Relaxed structures: Ni4Au2CuAgPb8

Hydrostatic pressure was applied to Ni4Au2CuAgPb8. The atoms and the lattice relaxed at each pressure.

Ni4Au2CuAgPb8 (C2/m), relaxed in r2SCAN+SOC:
{"group": "C2/m", "cell": {"a": 10.633, "b": 8.587, "c": 9.094, "beta": 125.62}, "sites": [["Ag", "2a", 0, 0, 0], ["Au", "4f", 0.25, 0.25, 0.5], ["Cu", "2b", 0, 0.5, 0], ["Ni", "4h", 0, 0.2471, 0.5], ["Ni", "4i", 0.2442, 0.5, 0.0005], ["Pb", "4i", 0.1883, 0.5, 0.667], ["Pb", "4i", 0.1961, 0, 0.6738], ["Pb", "8j", 0.0565, 0.2553, 0.839]]}

Ni4Au2CuAgPb8 (C2/m), at 1 GPa, relaxed in r2SCAN:
{"group": "C2/m", "cell": {"a": 10.62, "b": 8.569, "c": 9.078, "beta": 125.68}, "sites": [["Ag", "2a", 0, 0, 0], ["Au", "4f", 0.25, 0.25, 0.5], ["Cu", "2b", 0, 0.5, 0], ["Ni", "4h", 0, 0.247, 0.5], ["Ni", "4i", 0.2447, 0.5, 0.0006], ["Pb", "4i", 0.1885, 0.5, 0.6672], ["Pb", "4i", 0.1962, 0, 0.674], ["Pb", "8j", 0.0565, 0.2553, 0.8394]]}

Ni4Au2CuAgPb8 (C2/m), at 1 GPa, relaxed in PBEsol:
{"group": "C2/m", "cell": {"a": 10.515, "b": 8.513, "c": 9.016, "beta": 125.59}, "sites": [["Ag", "2a", 0, 0, 0], ["Au", "4f", 0.25, 0.25, 0.5], ["Cu", "2b", 0, 0.5, 0], ["Ni", "4h", 0, 0.2469, 0.5], ["Ni", "4i", 0.245, 0.5, 0.0007], ["Pb", "4i", 0.1895, 0.5, 0.6676], ["Pb", "4i", 0.1971, 0, 0.674], ["Pb", "8j", 0.0559, 0.2549, 0.8394]]}

Ni4Au2CuAgPb8 (C2/m), at 2 GPa, relaxed in r2SCAN:
{"group": "C2/m", "cell": {"a": 10.597, "b": 8.531, "c": 9.044, "beta": 125.76}, "sites": [["Ag", "2a", 0, 0, 0], ["Au", "4f", 0.25, 0.25, 0.5], ["Cu", "2b", 0, 0.5, 0], ["Ni", "4h", 0, 0.2469, 0.5], ["Ni", "4i", 0.2451, 0.5, 0.0007], ["Pb", "4i", 0.1886, 0.5, 0.6671], ["Pb", "4i", 0.1964, 0, 0.6739], ["Pb", "8j", 0.0564, 0.2553, 0.8396]]}

Ni4Au2CuAgPb8 (C2/m), at 2 GPa, relaxed in PBEsol:
{"group": "C2/m", "cell": {"a": 10.492, "b": 8.477, "c": 8.985, "beta": 125.67}, "sites": [["Ag", "2a", 0, 0, 0], ["Au", "4f", 0.25, 0.25, 0.5], ["Cu", "2b", 0, 0.5, 0], ["Ni", "4h", 0, 0.2469, 0.5], ["Ni", "4i", 0.2453, 0.5, 0.0008], ["Pb", "4i", 0.1896, 0.5, 0.6675], ["Pb", "4i", 0.1973, 0, 0.6741], ["Pb", "8j", 0.0558, 0.2549, 0.8395]]}

Ni4Au2CuAgPb8 (C2/m), at 3 GPa, relaxed in r2SCAN:
{"group": "C2/m", "cell": {"a": 10.574, "b": 8.496, "c": 9.01, "beta": 125.84}, "sites": [["Ag", "2a", 0, 0, 0], ["Au", "4f", 0.25, 0.25, 0.5], ["Cu", "2b", 0, 0.5, 0], ["Ni", "4h", 0, 0.2468, 0.5], ["Ni", "4i", 0.2454, 0.5, 0.0008], ["Pb", "4i", 0.1887, 0.5, 0.667], ["Pb", "4i", 0.1966, 0, 0.6739], ["Pb", "8j", 0.0564, 0.2553, 0.8398]]}

Ni4Au2CuAgPb8 (C2/m), at 3 GPa, relaxed in PBEsol:
{"group": "C2/m", "cell": {"a": 10.47, "b": 8.444, "c": 8.954, "beta": 125.73}, "sites": [["Ag", "2a", 0, 0, 0], ["Au", "4f", 0.25, 0.25, 0.5], ["Cu", "2b", 0, 0.5, 0], ["Ni", "4h", 0, 0.2468, 0.5], ["Ni", "4i", 0.2456, 0.5, 0.0009], ["Pb", "4i", 0.1896, 0.5, 0.6675], ["Pb", "4i", 0.1974, 0, 0.674], ["Pb", "8j", 0.0558, 0.255, 0.8397]]}

Ni4Au2CuAgPb8 (C2/m), at 3 GPa, relaxed in r2SCAN+SOC:
{"group": "C2/m", "cell": {"a": 10.559, "b": 8.473, "c": 8.991, "beta": 125.83}, "sites": [["Ag", "2a", 0, 0, 0], ["Au", "4f", 0.25, 0.25, 0.5], ["Cu", "2b", 0, 0.5, 0], ["Ni", "4h", 0, 0.2468, 0.5], ["Ni", "4i", 0.2453, 0.5, 0.0008], ["Pb", "4i", 0.1887, 0.5, 0.667], ["Pb", "4i", 0.1967, 0, 0.6739], ["Pb", "8j", 0.0562, 0.2554, 0.8395]]}
